Relaxed structures: Ca3Cu2Al7

Films of Ca3Cu2Al7 with (100) faces were cut to different thicknesses. Each has the bulk's composition, and bare surfaces. The in-plane lattice was held at the bulk's, and all atoms relaxed.

Ca3Cu2Al7 (C2/m), relaxed in r2SCAN:
{"group": "C2/m", "cell": {"a": 9.625, "b": 5.553, "c": 9.133, "beta": 110.55}, "sites": [["Al", "2d", 0, 0.5, 0.5], ["Al", "4i", 0.0784, 0.5, 0.2299], ["Al", "8j", 0.1741, 0.2472, 0.7699], ["Ca", "2a", 0, 0, 0], ["Ca", "4i", 0.1432, 0, 0.4295], ["Cu", "4i", 0.1653, 0.5, 0.9952]]}

The (100) surface of Ca3Cu2Al7 (C2/m), 4.5 Å film, relaxed in r2SCAN:
12
Lattice="9.1334 0 0 0 5.5523 0 0 0 16.128" pbc="T T F"
Ca 5.229 2.776 6.511
Al 8.152 1.4 6.755
Al 8.152 4.153 6.755
Cu 1.085 0 6.873
Al 3.5 0 7.131
Al 6.259 0 8.064
Ca 1.693 2.776 8.064
Al 9.019 0 8.997
Cu 2.3 0 9.255
Al 4.367 1.4 9.373
Al 4.367 4.153 9.373
Ca 7.29 2.776 9.617

The (100) surface of Ca3Cu2Al7 (C2/m), 4.5 Å film, relaxed in PBEsol:
12
Lattice="9.0826 0 0 0 5.5324 0 0 0 16.128" pbc="T T F"
Ca 5.206 2.766 6.528
Al 8.114 1.402 6.751
Al 8.114 4.131 6.751
Cu 1.08 0 6.904
Al 3.498 0 7.104
Al 6.225 0 8.064
Ca 1.683 2.766 8.064
Al 8.951 0 9.024
Cu 2.287 0 9.224
Al 4.335 1.402 9.377
Al 4.335 4.131 9.377
Ca 7.243 2.766 9.6

The (100) surface of Ca3Cu2Al7 (C2/m), 9.0 Å film, relaxed in r2SCAN:
24
Lattice="9.1334 0 0 0 5.5523 0 0 0 20.6179" pbc="T T F"
Ca 5.213 2.776 6.539
Al 8.262 1.391 6.591
Al 8.262 4.161 6.591
Cu 1.167 0 6.931
Al 3.557 0 7.303
Al 6.269 0 7.878
Ca 1.735 2.776 8.166
Al 8.979 0 8.926
Ca 7.393 2.776 9.319
Al 4.405 1.402 9.516
Al 4.405 4.15 9.516
Cu 2.308 0 9.564
Al 0.673 1.374 11.102
Cu 2.77 2.776 11.054
Al 0.673 4.178 11.102
Ca 6.818 0 11.299
Al 5.232 2.776 11.692
Ca 3.343 0 12.452
Al 7.943 2.776 12.74
Al 1.521 2.776 13.315
Cu 3.911 2.776 13.687
Al 5.95 1.385 14.027
Al 5.95 4.167 14.027
Ca 8.999 0 14.079

The (100) surface of Ca3Cu2Al7 (C2/m), 9.0 Å film, relaxed in PBEsol:
24
Lattice="9.0826 0 0 0 5.5324 0 0 0 20.6179" pbc="T T F"
Al 8.213 1.395 6.595
Ca 5.181 2.766 6.573
Al 8.213 4.137 6.595
Cu 1.154 0 6.951
Al 3.534 0 7.3
Al 6.231 0 7.89
Ca 1.721 2.766 8.182
Al 8.908 0 8.938
Ca 7.353 2.766 9.322
Al 4.377 1.398 9.521
Al 4.377 4.135 9.521
Cu 2.287 0 9.558
Al 0.673 1.369 11.097
Cu 2.763 2.766 11.06
Al 0.673 4.164 11.097
Ca 6.78 0 11.296
Al 5.225 2.766 11.68
Ca 3.329 0 12.436
Al 7.902 2.766 12.727
Al 1.516 2.766 13.318
Cu 3.896 2.766 13.667
Ca 8.952 0 14.045
Al 5.919 1.371 14.023
Al 5.919 4.162 14.023

The (100) surface of Ca3Cu2Al7 (C2/m), 13.5 Å film, relaxed in r2SCAN:
36
Lattice="9.1334 0 0 0 5.5523 0 0 0 25.1078" pbc="T T F"
Al 8.243 1.384 6.569
Ca 5.182 2.776 6.577
Al 8.243 4.168 6.569
Cu 1.166 0 6.862
Al 3.536 0 7.327
Al 6.248 0 7.884
Ca 1.745 2.776 8.148
Al 8.985 0 8.866
Ca 7.392 2.776 9.319
Al 4.409 1.415 9.531
Al 4.409 4.137 9.531
Cu 2.329 0 9.579
Al 0.701 1.37 11.027
Al 0.701 4.182 11.027
Cu 2.8 2.776 11.105
Ca 6.823 0 11.252
Al 5.232 2.776 11.786
Ca 3.385 0 12.554
Al 7.952 2.776 12.554
Al 1.539 2.776 13.322
Ca 9.081 0 13.856
Cu 3.971 2.776 14.003
Al 6.07 1.37 14.081
Al 6.07 4.182 14.081
Cu 4.442 0 15.529
Al 2.362 1.415 15.576
Al 2.362 4.137 15.576
Ca 8.512 2.776 15.789
Al 6.92 0 16.242
Ca 5.026 2.776 16.96
Al 0.522 0 17.223
Al 3.235 0 17.781
Cu 5.605 0 18.246
Al 7.661 1.384 18.539
Ca 1.589 2.776 18.53
Al 7.661 4.168 18.539

The (100) surface of Ca3Cu2Al7 (C2/m), 13.5 Å film, relaxed in PBEsol:
36
Lattice="9.0826 0 0 0 5.5324 0 0 0 25.1078" pbc="T T F"
Al 8.191 1.389 6.584
Ca 5.148 2.766 6.619
Al 8.191 4.143 6.584
Cu 1.149 0 6.89
Al 3.512 0 7.331
Al 6.207 0 7.907
Ca 1.727 2.766 8.166
Al 8.912 0 8.886
Ca 7.346 2.766 9.334
Al 4.377 1.409 9.548
Al 4.377 4.123 9.548
Cu 2.302 0 9.576
Al 0.696 1.364 11.033
Al 0.696 4.169 11.033
Cu 2.784 2.766 11.108
Ca 6.779 0 11.26
Al 5.203 2.766 11.791
Ca 3.367 0 12.554
Al 7.908 2.766 12.554
Al 1.531 2.766 13.317
Ca 9.037 0 13.848
Cu 3.949 2.766 14
Al 6.037 1.364 14.075
Al 6.037 4.169 14.075
Cu 4.431 0 15.532
Al 2.356 1.409 15.56
Al 2.356 4.123 15.56
Ca 8.47 2.766 15.774
Al 6.904 0 16.222
Ca 5.006 2.766 16.942
Al 0.526 0 17.201
Al 3.222 0 17.777
Cu 5.584 0 18.218
Al 7.625 1.389 18.524
Ca 1.585 2.766 18.489
Al 7.625 4.143 18.524
